Relaxed structures: CaZn2Sb2

Films of CaZn2Sb2 with (11-20) faces were cut to different thicknesses. Each has the bulk's composition, and bare surfaces. The in-plane lattice was held at the bulk's, and all atoms relaxed.

CaZn2Sb2 (P-3m1), relaxed in PBEsol (GPAW):
{"group": "P-3m1", "cell": {"a": 4.407, "c": 7.339}, "sites": [["Ca", "1a", 0, 0, 0], ["Sb", "2d", "1/3", "2/3", 0.7429], ["Zn", "2d", "1/3", "2/3", 0.3676]]}

The (11-20) surface of CaZn2Sb2 (P-3m1), 6.6 Å film, relaxed in PBEsol (GPAW):
15
Lattice="7.3387 0 0 0 7.6333 0 0 0 17.4179" pbc="T T F"
Sb 1.898 1.268 6.287
Sb 5.441 6.365 6.287
Ca 0 3.817 6.623
Zn 4.455 1.104 6.859
Zn 2.884 6.53 6.859
Ca 0 0 8.709
Zn 2.475 2.275 8.709
Sb 5.43 2.699 8.709
Sb 1.908 4.934 8.709
Zn 4.864 5.359 8.709
Zn 4.455 1.104 10.559
Zn 2.884 6.53 10.559
Ca 0 3.817 10.795
Sb 1.898 1.268 11.131
Sb 5.441 6.365 11.131
